Relaxed structures: BiSbSe2Te

A second layer was laid on a sheet of BiSbSe2Te, in different stackings. The atoms and the in-plane lattice relaxed, and the threefold axis kept the layers from sliding.

A sheet of BiSbSe2Te, two layers, parallel, Se over Se, relaxed in PBE+D3(BJ) (VASP):
10
Lattice="4.1387 0 0 -2.0694 3.5842 0 0 0 31.2018" pbc="T T F"
Se 2.069 1.195 6.609
Bi 0 0 8.186
Te 0 2.39 10.349
Sb 2.069 1.195 12.376
Se 0 0 13.867
Se 0 0 17.335
Bi 0 2.39 18.918
Te 2.069 1.195 21.076
Sb 0 0 23.107
Se 0 2.39 24.594
